Relaxed structures: Cs2Sn2Cl3Br3

Biaxial strain was applied to Cs2Sn2Cl3Br3 in the (110) plane. Positive strain is tensile. Indices refer to the conventional cell of the ordered crystal (P4mm). The atoms and the rest of the lattice relaxed, so that the only stress is the imposed one.

Cs2Sn2Cl3Br3 (P4mm), unstable to distortion according to a learned potential, relaxed in PBEsol (VASP):
{"group": "P4mm", "cell": {"a": 5.653, "c": 11.364}, "sites": [["Br", "1b", 0.5, 0.5, 0.4923], ["Br", "2c", 0, 0.5, 0.7754], ["Cl", "1b", 0.5, 0.5, 0.9964], ["Cl", "2c", 0, 0.5, 0.2477], ["Cs", "1a", 0, 0, 0.0007], ["Cs", "1a", 0, 0, 0.4661], ["Sn", "1b", 0.5, 0.5, 0.241], ["Sn", "1b", 0.5, 0.5, 0.7574]]}

Cs2Sn2Cl3Br3 (P4mm), -0.8% biaxial strain in the (110) plane, relaxed in PBEsol (VASP):
{"group": "Cmm2", "cell": {"a": 7.931, "b": 8.055, "c": 11.274}, "sites": [["Br", "2b", 0, 0.5, 0.4934], ["Br", "4c", 0.25, 0.25, 0.7732], ["Cl", "2b", 0, 0.5, 0.9969], ["Cl", "4c", 0.25, 0.25, 0.2472], ["Cs", "2a", 0, 0, 0.002], ["Cs", "2a", 0, 0, 0.4698], ["Sn", "2b", 0, 0.5, 0.2407], ["Sn", "2b", 0, 0.5, 0.7564]]}

Cs2Sn2Cl3Br3 (P4mm), +0.8% biaxial strain in the (110) plane, relaxed in PBEsol (VASP):
{"group": "Cmm2", "cell": {"a": 7.939, "b": 8.059, "c": 11.456}, "sites": [["Br", "2b", 0, 0.5, 0.5097], ["Br", "4c", 0.25, 0.25, 0.2227], ["Cl", "2b", 0, 0.5, 0.005], ["Cl", "4c", 0.25, 0.25, 0.7514], ["Cs", "2a", 0, 0, 0.0006], ["Cs", "2a", 0, 0, 0.5374], ["Sn", "2b", 0, 0.5, 0.2411], ["Sn", "2b", 0, 0.5, 0.7581]]}

Cs2Sn2Cl3Br3 (P4mm), +1.6% biaxial strain in the (110) plane, relaxed in PBEsol (VASP):
{"group": "Cmm2", "cell": {"a": 7.891, "b": 8.123, "c": 11.546}, "sites": [["Br", "2b", 0, 0.5, 0.5121], ["Br", "4c", 0.25, 0.25, 0.2206], ["Cl", "2b", 0, 0.5, 0.0066], ["Cl", "4c", 0.25, 0.25, 0.7506], ["Cs", "2a", 0, 0, 0.0019], ["Cs", "2a", 0, 0, 0.5412], ["Sn", "2b", 0, 0.5, 0.239], ["Sn", "2b", 0, 0.5, 0.7569]]}

Cs2Sn2Cl3Br3 (P4mm), +1.6% biaxial strain in the (110) plane, other dimensions held, relaxed in PBEsol (VASP):
{"group": "Cmm2", "cell": {"a": 7.995, "b": 8.123, "c": 11.546}, "sites": [["Br", "2b", 0, 0.5, 0.5122], ["Br", "4c", 0.25, 0.25, 0.221], ["Cl", "2b", 0, 0.5, 0.0066], ["Cl", "4c", 0.25, 0.25, 0.7498], ["Cs", "2a", 0, 0, 0.0042], ["Cs", "2a", 0, 0, 0.5429], ["Sn", "2b", 0, 0.5, 0.2371], ["Sn", "2b", 0, 0.5, 0.7553]]}
